AuPbCl3 (Pm)

This crystal was derived from AgPbBr3 (Pm) by replacing Br by Cl, then replacing Ag by Au.

r2SCAN: meta-GGA DFT (our DFT code), gave the structure
HSE06: hybrid DFT (our DFT code), at the r2SCAN geometry
PBEsol: plane-wave DFT (our DFT code), relaxed for itself
mBJ: DFT with a model potential (VASP), at the r2SCAN geometry

Computing times, on virtual CPUs of a shared AMD EPYC server
Method | k-points | One run
r2SCAN (our DFT code) | 5×6×4 | 59 s on 1 CPU
PBEsol (our DFT code) | 5×6×4 | 34 s on 1 CPU
mBJ (VASP) | 5×6×4 | not given
TASK (GPAW) | 5×6×4 | not given
TASK (VASP) | 5×6×4 | not given
HSE06 (our DFT code) | 3×4×2 | 42 s on 1 CPU
HISS (our DFT code) | 3×4×2 | 49 s on 1 CPU
HSE06+BSE (VASP) | 6×7×5 | not given
One run is the wall time to compute the 5-atom cell from scratch, at fixed geometry with those k-points, plus any analysis of its bands, orbitals and charges, which differs between methods. The time of a method with +BSE in its name includes its semilocal bands and screening, but not the run whose gap it borrows.

An atom moved by 1.3 Å as the cell relaxed, so its bonds may not be those that it was built with. A machine-learned potential finds that this structure, once disturbed, distorts and gains at least 15 meV per atom. Spin-orbit coupling is left out of the properties listed below, though the crystal holds Pb.

The crystal is monoclinic (Pm). Its primitive cell in POSCAR format:
AuPbCl3
1.0
-5.4657 0 0.2418
0 -4.4653 0
2.4909 0 6.5381
Cl Au Pb
3 1 1
Direct
0.9997 0 0.6359
0.5464 0 0.0843
0.1238 0.5 0.2437
0.7831 0 0.8661
0.7232 0.5 0.3723

Pb has 6 Cl at 2.62 to 3.12 Å.

At 0 K, r2SCAN finds no imaginary vibration at the zone centre, though PBEsol finds almost no stiffness against one strain.

Band gap (eV): r2SCAN gives 3.48, HSE06 gives 4.16, PBEsol gives 3.02, mBJ gives 3.77
Formation energy (eV/atom): r2SCAN gives −0.867, PBEsol gives −0.700
Volume per atom (Å³): r2SCAN gives 32.45, PBEsol gives 31.44
Mean static permittivity: PBEsol gives 10.8
Harmonic-mean electron mass (m_e): r2SCAN gives 1.244, PBEsol gives 1.320
Mean electronic permittivity: r2SCAN gives 3.57, PBEsol gives 3.97
Highest TO phonon at Γ (cm⁻¹): r2SCAN gives 326, PBEsol gives 338

In r2SCAN the gap is indirect; the valence edge is mainly Cl p and Au d. The machine-learned potential SevenNet-0 has no result, as it relaxes the crystal to another structure. Excitons were added by the Bethe-Salpeter equation (HSE06+BSE, in VASP), on r2SCAN bands moved rigidly to the gap of HSE06. In tests, such excitons' binding energies lay 10 to 90% above those of published calculations. The ions are held still. In a polar crystal their screening weakens the real binding, at times severalfold if it is well under 1 eV. The equation's k-mesh and limited bands can put its refractive index 5% off, or 10% near the absorption edge. HSE06's gap is often 1 to 3 eV too narrow in a wide-gap crystal, and about 1 eV in a thin film, which puts the excitons too low by as much, and an index up to 15% too high. In HSE06+BSE, the lowest direct exciton's binding energy is 1.16 eV, the lowest bright exciton's energy is 3.53 eV and the mean refractive index at 589 nm is 2.20. The binding energy counts from the smallest direct gap, and that exciton is dark or weak.